Relaxed structures: CaMgAsO4F

Hydrostatic pressure was applied to CaMgAsO4F. The atoms and the lattice relaxed at each pressure.

CaMgAsO4F (C2/c), relaxed in r2SCAN (our DFT code):
{"group": "C2/c", "cell": {"a": 6.698, "b": 8.944, "c": 7.066, "beta": 113.42}, "sites": [["As", "4e", 0, 0.3213, 0.25], ["Ca", "4e", 0, 0.3322, 0.75], ["F", "4e", 0, 0.0818, 0.75], ["Mg", "4a", 0, 0, 0], ["O", "8f", 0.1133, 0.2152, 0.1203], ["O", "8f", 0.179, 0.438, 0.4231]]}

CaMgAsO4F (C2/c), relaxed in r2SCAN+D3(BJ)-ATM (our DFT code):
{"group": "C2/c", "cell": {"a": 6.674, "b": 8.924, "c": 7.034, "beta": 113.41}, "sites": [["As", "4e", 0, 0.321, 0.25], ["Ca", "4e", 0, 0.3327, 0.75], ["F", "4e", 0, 0.0821, 0.75], ["Mg", "4a", 0, 0, 0], ["O", "8f", 0.1141, 0.2148, 0.1203], ["O", "8f", 0.179, 0.4377, 0.4246]]}

CaMgAsO4F (C2/c), relaxed in rMS-RPBEl (VASP):
{"group": "C2/c", "cell": {"a": 6.852, "b": 9.098, "c": 7.243, "beta": 113.44}, "sites": [["As", "4e", 0, 0.3219, 0.25], ["Ca", "4e", 0, 0.3316, 0.75], ["F", "4e", 0, 0.0799, 0.75], ["Mg", "4a", 0, 0, 0], ["O", "8f", 0.1108, 0.2157, 0.1191], ["O", "8f", 0.1792, 0.4394, 0.4192]]}

CaMgAsO4F (C2/c), at 4 GPa, relaxed in r2SCAN (our DFT code):
{"group": "C2/c", "cell": {"a": 6.602, "b": 8.871, "c": 6.938, "beta": 113.3}, "sites": [["As", "4e", 0, 0.3201, 0.25], ["Ca", "4e", 0, 0.3342, 0.75], ["F", "4e", 0, 0.0834, 0.75], ["Mg", "4a", 0, 0, 0], ["O", "8f", 0.1164, 0.2137, 0.1201], ["O", "8f", 0.1787, 0.4366, 0.4292]]}

CaMgAsO4F (C2/c), at 4 GPa, relaxed in PBEsol (our DFT code):
{"group": "C2/c", "cell": {"a": 6.599, "b": 8.867, "c": 6.936, "beta": 113.39}, "sites": [["As", "4e", 0, 0.3203, 0.25], ["Ca", "4e", 0, 0.3348, 0.75], ["F", "4e", 0, 0.0851, 0.75], ["Mg", "4a", 0, 0, 0], ["O", "8f", 0.1179, 0.2136, 0.1197], ["O", "8f", 0.1785, 0.4378, 0.4312]]}

CaMgAsO4F (C2/c), at 4 GPa, relaxed in r2SCAN+D3(BJ)-ATM (our DFT code):
{"group": "C2/c", "cell": {"a": 6.582, "b": 8.853, "c": 6.911, "beta": 113.3}, "sites": [["As", "4e", 0, 0.32, 0.25], ["Ca", "4e", 0, 0.3346, 0.75], ["F", "4e", 0, 0.0837, 0.75], ["Mg", "4a", 0, 0, 0], ["O", "8f", 0.1169, 0.2135, 0.12], ["O", "8f", 0.1787, 0.4364, 0.4305]]}

CaMgAsO4F (C2/c), at 4 GPa, relaxed in rMS-RPBEl (VASP):
{"group": "C2/c", "cell": {"a": 6.734, "b": 9.011, "c": 7.091, "beta": 113.3}, "sites": [["As", "4e", 0, 0.3203, 0.25], ["Ca", "4e", 0, 0.3336, 0.75], ["F", "4e", 0, 0.0814, 0.75], ["Mg", "4a", 0, 0, 0], ["O", "8f", 0.1147, 0.2138, 0.1189], ["O", "8f", 0.1788, 0.4376, 0.4266]]}

CaMgAsO4F (C2/c), at 4 GPa, relaxed in HSE06 (our DFT code):
{"group": "C2/c", "cell": {"a": 6.621, "b": 8.874, "c": 6.983, "beta": 113.4}, "sites": [["As", "4e", 0, 0.3202, 0.25], ["Ca", "4e", 0, 0.3336, 0.75], ["F", "4e", 0, 0.0827, 0.75], ["Mg", "4a", 0, 0, 0], ["O", "8f", 0.1152, 0.2141, 0.121], ["O", "8f", 0.1785, 0.4367, 0.426]]}

CaMgAsO4F (C2/c), at 8 GPa, relaxed in r2SCAN (our DFT code):
{"group": "C2/c", "cell": {"a": 6.524, "b": 8.807, "c": 6.833, "beta": 113.22}, "sites": [["As", "4e", 0, 0.3194, 0.25], ["Ca", "4e", 0, 0.336, 0.75], ["F", "4e", 0, 0.0848, 0.75], ["Mg", "4a", 0, 0, 0], ["O", "8f", 0.1185, 0.2127, 0.1196], ["O", "8f", 0.1787, 0.4356, 0.4342]]}

CaMgAsO4F (C2/c), at 8 GPa, relaxed in PBEsol (our DFT code):
{"group": "C2/c", "cell": {"a": 6.519, "b": 8.803, "c": 6.824, "beta": 113.34}, "sites": [["As", "4e", 0, 0.3194, 0.25], ["Ca", "4e", 0, 0.3367, 0.75], ["F", "4e", 0, 0.0867, 0.75], ["Mg", "4a", 0, 0, 0], ["O", "8f", 0.1201, 0.2126, 0.1192], ["O", "8f", 0.1784, 0.4367, 0.4366]]}

CaMgAsO4F (C2/c), at 8 GPa, relaxed in r2SCAN+D3(BJ)-ATM (our DFT code):
{"group": "C2/c", "cell": {"a": 6.506, "b": 8.79, "c": 6.809, "beta": 113.22}, "sites": [["As", "4e", 0, 0.3193, 0.25], ["Ca", "4e", 0, 0.3363, 0.75], ["F", "4e", 0, 0.0851, 0.75], ["Mg", "4a", 0, 0, 0], ["O", "8f", 0.1189, 0.2126, 0.1195], ["O", "8f", 0.1787, 0.4355, 0.4353]]}

CaMgAsO4F (C2/c), at 8 GPa, relaxed in rMS-RPBEl (VASP):
{"group": "C2/c", "cell": {"a": 6.642, "b": 8.937, "c": 6.967, "beta": 113.23}, "sites": [["As", "4e", 0, 0.3195, 0.25], ["Ca", "4e", 0, 0.3352, 0.75], ["F", "4e", 0, 0.0829, 0.75], ["Mg", "4a", 0, 0, 0], ["O", "8f", 0.1173, 0.2127, 0.1184], ["O", "8f", 0.1788, 0.4365, 0.4324]]}

CaMgAsO4F (C2/c), at 8 GPa, relaxed in HSE06 (our DFT code):
{"group": "C2/c", "cell": {"a": 6.539, "b": 8.81, "c": 6.871, "beta": 113.31}, "sites": [["As", "4e", 0, 0.3193, 0.25], ["Ca", "4e", 0, 0.3354, 0.75], ["F", "4e", 0, 0.0842, 0.75], ["Mg", "4a", 0, 0, 0], ["O", "8f", 0.1177, 0.2129, 0.1206], ["O", "8f", 0.1783, 0.4356, 0.4313]]}

CaMgAsO4F (C2/c), at 12 GPa, relaxed in r2SCAN (our DFT code):
{"group": "C2/c", "cell": {"a": 6.458, "b": 8.75, "c": 6.744, "beta": 113.18}, "sites": [["As", "4e", 0, 0.3189, 0.25], ["Ca", "4e", 0, 0.3374, 0.75], ["F", "4e", 0, 0.0861, 0.75], ["Mg", "4a", 0, 0, 0], ["O", "8f", 0.1201, 0.2121, 0.1191], ["O", "8f", 0.1787, 0.435, 0.4384]]}

CaMgAsO4F (C2/c), at 12 GPa, relaxed in PBEsol (our DFT code):
{"group": "C2/c", "cell": {"a": 6.451, "b": 8.745, "c": 6.73, "beta": 113.32}, "sites": [["As", "4e", 0, 0.3189, 0.25], ["Ca", "4e", 0, 0.3382, 0.75], ["F", "4e", 0, 0.0881, 0.75], ["Mg", "4a", 0, 0, 0], ["O", "8f", 0.1217, 0.212, 0.1186], ["O", "8f", 0.1786, 0.436, 0.4412]]}

CaMgAsO4F (C2/c), at 12 GPa, relaxed in r2SCAN+D3(BJ)-ATM (our DFT code):
{"group": "C2/c", "cell": {"a": 6.442, "b": 8.733, "c": 6.722, "beta": 113.18}, "sites": [["As", "4e", 0, 0.3188, 0.25], ["Ca", "4e", 0, 0.3378, 0.75], ["F", "4e", 0, 0.0864, 0.75], ["Mg", "4a", 0, 0, 0], ["O", "8f", 0.1205, 0.2119, 0.119], ["O", "8f", 0.1788, 0.4349, 0.4394]]}

CaMgAsO4F (C2/c), at 12 GPa, relaxed in rMS-RPBEl (VASP):
{"group": "C2/c", "cell": {"a": 6.565, "b": 8.871, "c": 6.864, "beta": 113.19}, "sites": [["As", "4e", 0, 0.3187, 0.25], ["Ca", "4e", 0, 0.3371, 0.75], ["F", "4e", 0, 0.0845, 0.75], ["Mg", "4a", 0, 0, 0], ["O", "8f", 0.1193, 0.2118, 0.1179], ["O", "8f", 0.1789, 0.4355, 0.4374]]}

CaMgAsO4F (C2/c), at 12 GPa, relaxed in HSE06 (our DFT code):
{"group": "C2/c", "cell": {"a": 6.47, "b": 8.752, "c": 6.776, "beta": 113.25}, "sites": [["As", "4e", 0, 0.3187, 0.25], ["Ca", "4e", 0, 0.337, 0.75], ["F", "4e", 0, 0.0856, 0.75], ["Mg", "4a", 0, 0, 0], ["O", "8f", 0.1196, 0.2121, 0.1201], ["O", "8f", 0.1783, 0.4348, 0.4358]]}
